Relaxed structures: IrPtSi2

Shear strain was applied to IrPtSi2 between [010] and [100]. The strain is the decrease of the right angle between them, in hundredths of a radian. Indices refer to the conventional cell of the ordered crystal (Pmn21). Only the atoms relaxed in the strained cells.

IrPtSi2 (Pmn21), +1.5% shear strain between [010] and [100], relaxed in PBEsol (VASP):
{"group": "P2_1", "cell": {"a": 3.543, "b": 6.023, "c": 5.424, "beta": 90.86}, "sites": [["Ir", "2a", 0.2481, 0.2002, 0.7503], ["Pt", "2a", 0.2513, 0.3021, 0.249], ["Si", "2a", 0.248, 0.5788, 0.5678], ["Si", "2a", 0.2492, 0.9189, 0.0744]]}

IrPtSi2 (Pmn21), +3% shear strain between [010] and [100], relaxed in PBEsol (VASP):
{"group": "P2_1", "cell": {"a": 3.543, "b": 6.023, "c": 5.424, "beta": 91.72}, "sites": [["Ir", "2a", 0.2463, 0.2002, 0.7507], ["Pt", "2a", 0.2525, 0.3022, 0.2494], ["Si", "2a", 0.246, 0.5786, 0.5683], ["Si", "2a", 0.2484, 0.919, 0.0745]]}

IrPtSi2 (Pmn21), +4.5% shear strain between [010] and [100], relaxed in PBEsol (VASP):
{"group": "P2_1", "cell": {"a": 3.543, "b": 6.023, "c": 5.425, "beta": 92.58}, "sites": [["Ir", "2a", 0.2445, 0.2003, 0.7513], ["Pt", "2a", 0.2538, 0.3024, 0.2501], ["Si", "2a", 0.2438, 0.5783, 0.569], ["Si", "2a", 0.2475, 0.919, 0.0747]]}
